Tetragonal AlNbO4 from first principles

AlNbO4 was derived from GaNbO4 (I41md) by replacing Ga by Al.

Our DFT code relaxed the cell in r2SCAN, with our DFT code's soft PAW datasets, plane waves to 500 eV, Gaussian smearing of 0.02 eV. That geometry also served for the hybrid HSE06 (our DFT code).

Computing times, on virtual CPUs of a shared AMD EPYC server
Method | k-points | One run
r2SCAN (our DFT code) | 6×6×6 | 46 s on 1 CPU
r2SCAN+rVV10 (our DFT code) | 6×6×6 | 22 s on 1 CPU
TASK (VASP) | 6×6×6 | not given
HSE06 (our DFT code) | 3×3×3 | 36 s on 1 CPU
revPBE0 (our DFT code) | 3×3×3 | 37 s on 1 CPU
One run is the wall time to compute the 12-atom cell from scratch, at fixed geometry with those k-points, plus any analysis of its bands, orbitals and charges, which differs between methods.

For the thermal conductivity, force constants were fitted to randomly displaced supercells, with k-meshes of their own, for the phonons' Boltzmann equation with three-phonon, four-phonon and isotope scattering. The crystal is perfect, ordered and at its 0 K volume, and conduction and scattering by electrons are left out. With r2SCAN or PBEsol, half of about 90 measured crystals came within a fifth and nine in ten within a factor of 2, not counting the softest and most anharmonic, for which no value is given. Heat that tunnels between modes is added, by Wigner's formula.

Band gap (eV): r2SCAN gives 2.60, HSE06 gives 3.66
Formation energy (eV/atom): r2SCAN gives −3.035
Volume per atom (Å³): r2SCAN gives 10.31
Mean lattice thermal conductivity at 300 K (W/(m K)): r2SCAN gives 6.91

In r2SCAN the gap is direct; the valence edge is mainly O p; the conduction edge is mainly Nb d.

A sample of this composition has been made, with a cell that fits C2/m (Powder Diffraction, 1991).

At 0 K, r2SCAN finds no imaginary vibration at the zone centre.

The crystal is tetragonal (I41md). Its primitive cell in fractional coordinates:
a, b, c = 5.447, 5.447, 5.447 Å; α, β, γ = 107.17°, 107.17°, 114.19°
O 0.7111 0.5166 0.1945
O 0.2666 0.5721 0.3055
O 0.3221 0.5166 0.8055
O 0.2666 0.9611 0.6945
O 0.2004 0.0009 0.1995
O 0.7509 0.0514 0.3005
O 0.8014 0.0009 0.8005
O 0.7509 0.4504 0.6995
Al 0.7513 0.7513 0
Al 0.5013 0.0013 0.5
Nb 0.2403 0.2403 0
Nb 0.9903 0.4903 0.5